BaCoZnAl (R3m)

This crystal was derived from BaCuZnAl (R3m) by replacing Cu by Co.

VASP relaxed the cell in r2SCAN, with PBE PAW potentials (Al, Co, Zn, Ba_sv_GW), a 520 eV cutoff, Gaussian smearing of 0.1 eV. That geometry also served for the hybrid HSE06 (VASP). A copy was also relaxed with PBEsol (VASP) and the machine-learned potential SevenNet-0.

Computing times, on virtual CPUs of a shared Intel Xeon server
Method | k-points | One run
r2SCAN (VASP) | 9×9×9 | not given
r2SCAN (GPAW) | 9×9×9 | 3.5 min on 8 CPUs
PBEsol (VASP) | 9×9×9 | not given
r2SCAN (VASP, second run) | 9×9×9 | not given
HSE06 (VASP) | 8×8×8 | not given
SevenNet-0 | n/a | under 1 s on 1 CPU
One run is the wall time to compute the 4-atom cell from scratch, at fixed geometry with those k-points, plus any analysis of its bands, orbitals and charges, which differs between methods. HSE06 (VASP) takes its exact exchange from every second k-point along each axis.

The properties listed below are for a state with no moment on Co. The Fermi velocity is from interpolated bands, which at times puts it 10 to 20% too low. HSE06 tends to make a metal's bands too wide and its moments too large, so a GGA is often nearer to measurement. The density of states is a broadened average over interpolated bands, and can be 20% or more from the value at the Fermi level itself.

The crystal is trigonal (R3m). Its primitive cell in POSCAR format:
BaCoZnAl
1.0
2.1393 3.7053 0
-2.1393 3.7053 0
0 -2.4702 5.7478
Al Co Zn Ba
1 1 1 1
Direct
0.4886 0.4886 0.4658
0.819 0.819 0.4571
0.1861 0.1861 0.5583
0.0008 0.0008 0.0025

Property | r2SCAN | HSE06 | PBEsol | SevenNet-0
Formation energy (eV/atom) | −0.088 | n/a | −0.124 | −0.146
Volume per atom (Å³) | 22.78 | n/a | 22.06 | 23.04
Bulk modulus (GPa) | n/a | n/a | n/a | 49
Density of states at E_F (states/eV per atom) | 0.76 | 0.61 | 0.79 | n/a
Mean Fermi velocity (10⁵ m/s) | 3.4 | 4.8 | 3.2 | n/a

It has no band gap in r2SCAN, and the states at the Fermi level are mainly Co d. It has none in HSE06 either. GAM in the program VASP disagrees on the formation energy, giving 0.327 eV/atom.

At 0 K, SevenNet-0 finds no imaginary vibration in a supercell of 32 atoms.